Relaxed structures: Si

Biaxial strain was applied to pure Si in the (111) plane. Positive strain is tensile. The atoms and the rest of the lattice relaxed, so that the only stress is the imposed one.

Si (Ia-3), relaxed in MS1 (VASP):
{"group": "Ia-3", "cell": {"a": 6.637}, "sites": [["Si", "16c", 0.1006, 0.1006, 0.1006]]}

Si (Ia-3), relaxed in HSEsol (VASP):
{"group": "Ia-3", "cell": {"a": 6.588}, "sites": [["Si", "16c", 0.1487, 0.1487, 0.1487]]}

Si (Ia-3), relaxed in vdW-DF2 (SIESTA):
{"group": "Ia-3", "cell": {"a": 6.875}, "sites": [["Si", "16c", 0.1509, 0.1509, 0.1509]]}

Si (Ia-3), -1% biaxial strain in the (111) plane, relaxed in r2SCAN (VASP):
{"group": "R-3", "cell": {"a": 9.302, "c": 5.78}, "sites": [["Si", "6c", 0, 0, 0.2998], ["Si", "18f", 0.0315, 0.2661, 0.7669]]}

Si (Ia-3), -1% biaxial strain in the (111) plane, relaxed in PBEsol (Quantum ESPRESSO):
{"group": "R-3", "cell": {"a": 9.238, "c": 5.745}, "sites": [["Si", "6c", 0, 0, 0.2962], ["Si", "18f", 0.0282, 0.2647, 0.7663]]}

Si (Ia-3), -1% biaxial strain in the (111) plane, relaxed in LDA (GPAW):
{"group": "R-3", "cell": {"a": 9.2, "c": 5.724}, "sites": [["Si", "6c", 0, 0, 0.2966], ["Si", "18f", 0.0286, 0.2649, 0.7662]]}

Si (Ia-3), -1% biaxial strain in the (111) plane, relaxed in MS1 (VASP):
{"group": "R-3", "cell": {"a": 9.292, "c": 5.774}, "sites": [["Si", "6c", 0, 0, 0.2997], ["Si", "18f", 0.0314, 0.2662, 0.7668]]}

Si (Ia-3), -1% biaxial strain in the (111) plane, relaxed in LAK (VASP):
{"group": "R-3", "cell": {"a": 9.361, "c": 5.812}, "sites": [["Si", "6c", 0, 0, 0.3018], ["Si", "18f", 0.033, 0.2669, 0.7674]]}

Si (Ia-3), -1% biaxial strain in the (111) plane, relaxed in HSEsol (VASP):
{"group": "R-3", "cell": {"a": 9.224, "c": 5.734}, "sites": [["Si", "6c", 0, 0, 0.2984], ["Si", "18f", 0.0303, 0.2657, 0.7666]]}

Si (Ia-3), -1% biaxial strain in the (111) plane, relaxed in HSE06 (VASP):
{"group": "R-3", "cell": {"a": 9.263, "c": 5.757}, "sites": [["Si", "6c", 0, 0, 0.299], ["Si", "18f", 0.0308, 0.2659, 0.7668]]}

Si (Ia-3), -1% biaxial strain in the (111) plane, relaxed in vdW-DF2 (SIESTA):
{"group": "R-3", "cell": {"a": 9.625, "c": 5.973}, "sites": [["Si", "6c", 0, 0, 0.3026], ["Si", "18f", 0.0337, 0.2671, 0.7677]]}

Si (Ia-3), -0.5% biaxial strain in the (111) plane, relaxed in r2SCAN (VASP):
{"group": "R-3", "cell": {"a": 9.349, "c": 5.767}, "sites": [["Si", "6c", 0, 0, 0.2993], ["Si", "18f", 0.0319, 0.2662, 0.7668]]}

Si (Ia-3), -0.5% biaxial strain in the (111) plane, relaxed in PBEsol (Quantum ESPRESSO):
{"group": "R-3", "cell": {"a": 9.285, "c": 5.732}, "sites": [["Si", "6c", 0, 0, 0.2959], ["Si", "18f", 0.0292, 0.265, 0.7658]]}

Si (Ia-3), -0.5% biaxial strain in the (111) plane, relaxed in LDA (GPAW):
{"group": "R-3", "cell": {"a": 9.247, "c": 5.708}, "sites": [["Si", "6c", 0, 0, 0.296], ["Si", "18f", 0.0293, 0.265, 0.7657]]}

Si (Ia-3), -0.5% biaxial strain in the (111) plane, relaxed in MS1 (VASP):
{"group": "R-3", "cell": {"a": 9.339, "c": 5.76}, "sites": [["Si", "6c", 0, 0, 0.2992], ["Si", "18f", 0.032, 0.2662, 0.7665]]}

Si (Ia-3), -0.5% biaxial strain in the (111) plane, relaxed in LAK (VASP):
{"group": "R-3", "cell": {"a": 9.408, "c": 5.801}, "sites": [["Si", "6c", 0, 0, 0.3014], ["Si", "18f", 0.0335, 0.2669, 0.7673]]}

Si (Ia-3), -0.5% biaxial strain in the (111) plane, relaxed in HSEsol (VASP):
{"group": "R-3", "cell": {"a": 9.27, "c": 5.721}, "sites": [["Si", "6c", 0, 0, 0.298], ["Si", "18f", 0.0308, 0.2657, 0.7664]]}

Si (Ia-3), -0.5% biaxial strain in the (111) plane, relaxed in HSE06 (VASP):
{"group": "R-3", "cell": {"a": 9.309, "c": 5.744}, "sites": [["Si", "6c", 0, 0, 0.2986], ["Si", "18f", 0.0314, 0.266, 0.7665]]}

Si (Ia-3), -0.5% biaxial strain in the (111) plane, relaxed in vdW-DF2 (SIESTA):
{"group": "R-3", "cell": {"a": 9.674, "c": 5.962}, "sites": [["Si", "6c", 0, 0, 0.302], ["Si", "18f", 0.0342, 0.2672, 0.7672]]}

Si (Ia-3), +0.5% biaxial strain in the (111) plane, relaxed in r2SCAN (VASP):
{"group": "R-3", "cell": {"a": 9.443, "c": 5.742}, "sites": [["Si", "6c", 0, 0, 0.2984], ["Si", "18f", 0.033, 0.2663, 0.766]]}

Si (Ia-3), +0.5% biaxial strain in the (111) plane, relaxed in PBEsol (Quantum ESPRESSO):
{"group": "R-3", "cell": {"a": 9.378, "c": 5.696}, "sites": [["Si", "6c", 0, 0, 0.294], ["Si", "18f", 0.0308, 0.2651, 0.7643]]}

Si (Ia-3), +0.5% biaxial strain in the (111) plane, relaxed in LDA (GPAW):
{"group": "R-3", "cell": {"a": 9.339, "c": 5.675}, "sites": [["Si", "6c", 0, 0, 0.2944], ["Si", "18f", 0.0308, 0.2651, 0.7645]]}

Si (Ia-3), +0.5% biaxial strain in the (111) plane, relaxed in MS1 (VASP):
{"group": "R-3", "cell": {"a": 9.432, "c": 5.734}, "sites": [["Si", "6c", 0, 0, 0.2983], ["Si", "18f", 0.0331, 0.2663, 0.7659]]}

Si (Ia-3), +0.5% biaxial strain in the (111) plane, relaxed in LAK (VASP):
{"group": "R-3", "cell": {"a": 9.502, "c": 5.78}, "sites": [["Si", "6c", 0, 0, 0.3006], ["Si", "18f", 0.0345, 0.2671, 0.7669]]}

Si (Ia-3), +0.5% biaxial strain in the (111) plane, relaxed in HSEsol (VASP):
{"group": "R-3", "cell": {"a": 9.363, "c": 5.69}, "sites": [["Si", "6c", 0, 0, 0.2966], ["Si", "18f", 0.0322, 0.2658, 0.7652]]}

Si (Ia-3), +0.5% biaxial strain in the (111) plane, relaxed in HSE06 (VASP):
{"group": "R-3", "cell": {"a": 9.403, "c": 5.715}, "sites": [["Si", "6c", 0, 0, 0.2973], ["Si", "18f", 0.0326, 0.266, 0.7656]]}

Si (Ia-3), +0.5% biaxial strain in the (111) plane, relaxed in vdW-DF2 (SIESTA):
{"group": "R-3", "cell": {"a": 9.771, "c": 5.944}, "sites": [["Si", "6c", 0, 0, 0.3015], ["Si", "18f", 0.035, 0.2674, 0.7671]]}

Si (Ia-3), +1% biaxial strain in the (111) plane, relaxed in r2SCAN (VASP):
{"group": "R-3", "cell": {"a": 9.49, "c": 5.729}, "sites": [["Si", "6c", 0, 0, 0.2979], ["Si", "18f", 0.0335, 0.2664, 0.7658]]}

Si (Ia-3), +1% biaxial strain in the (111) plane, relaxed in PBEsol (Quantum ESPRESSO):
{"group": "R-3", "cell": {"a": 9.425, "c": 5.678}, "sites": [["Si", "6c", 0, 0, 0.2931], ["Si", "18f", 0.0315, 0.2651, 0.7637]]}

Si (Ia-3), +1% biaxial strain in the (111) plane, relaxed in LDA (GPAW):
{"group": "R-3", "cell": {"a": 9.386, "c": 5.657}, "sites": [["Si", "6c", 0, 0, 0.2935], ["Si", "18f", 0.0315, 0.2652, 0.7639]]}

Si (Ia-3), +1% biaxial strain in the (111) plane, relaxed in MS1 (VASP):
{"group": "R-3", "cell": {"a": 9.479, "c": 5.722}, "sites": [["Si", "6c", 0, 0, 0.2978], ["Si", "18f", 0.0336, 0.2664, 0.7657]]}

Si (Ia-3), +1% biaxial strain in the (111) plane, relaxed in HSEsol (VASP):
{"group": "R-3", "cell": {"a": 9.41, "c": 5.676}, "sites": [["Si", "6c", 0, 0, 0.2961], ["Si", "18f", 0.0328, 0.2659, 0.7649]]}

Si (Ia-3), +1% biaxial strain in the (111) plane, relaxed in HSE06 (VASP):
{"group": "R-3", "cell": {"a": 9.45, "c": 5.702}, "sites": [["Si", "6c", 0, 0, 0.2969], ["Si", "18f", 0.0331, 0.2661, 0.7653]]}

Si (Ia-3), +1% biaxial strain in the (111) plane, relaxed in vdW-DF2 (SIESTA):
{"group": "R-3", "cell": {"a": 9.82, "c": 5.935}, "sites": [["Si", "6c", 0, 0, 0.3012], ["Si", "18f", 0.0354, 0.2675, 0.767]]}

Si (Ia-3), +1% biaxial strain in the (111) plane, other dimensions held, relaxed in r2SCAN (VASP):
{"group": "R-3", "cell": {"a": 9.49, "c": 5.754}, "sites": [["Si", "6c", 0, 0, 0.2985], ["Si", "18f", 0.0335, 0.2665, 0.7661]]}

Si (Ia-3), +1% biaxial strain in the (111) plane, other dimensions held, relaxed in PBEsol (Quantum ESPRESSO):
{"group": "R-3", "cell": {"a": 9.425, "c": 5.714}, "sites": [["Si", "6c", 0, 0, 0.2944], ["Si", "18f", 0.0313, 0.2653, 0.7644]]}

Si (Ia-3), +1% biaxial strain in the (111) plane, other dimensions held, relaxed in LDA (GPAW):
{"group": "R-3", "cell": {"a": 9.386, "c": 5.691}, "sites": [["Si", "6c", 0, 0, 0.2949], ["Si", "18f", 0.0314, 0.2654, 0.7646]]}

Si (Ia-3), +1% biaxial strain in the (111) plane, other dimensions held, relaxed in MS1 (VASP):
{"group": "R-3", "cell": {"a": 9.479, "c": 5.747}, "sites": [["Si", "6c", 0, 0, 0.2985], ["Si", "18f", 0.0335, 0.2665, 0.766]]}

Si (Ia-3), +1% biaxial strain in the (111) plane, other dimensions held, relaxed in HSEsol (VASP):
{"group": "R-3", "cell": {"a": 9.41, "c": 5.705}, "sites": [["Si", "6c", 0, 0, 0.2969], ["Si", "18f", 0.0326, 0.266, 0.7654]]}

Si (Ia-3), +1% biaxial strain in the (111) plane, other dimensions held, relaxed in HSE06 (VASP):
{"group": "R-3", "cell": {"a": 9.45, "c": 5.73}, "sites": [["Si", "6c", 0, 0, 0.2976], ["Si", "18f", 0.033, 0.2662, 0.7657]]}

Si (Ia-3), +1% biaxial strain in the (111) plane, other dimensions held, relaxed in vdW-DF2 (SIESTA):
{"group": "R-3", "cell": {"a": 9.82, "c": 5.954}, "sites": [["Si", "6c", 0, 0, 0.3016], ["Si", "18f", 0.0354, 0.2676, 0.7671]]}
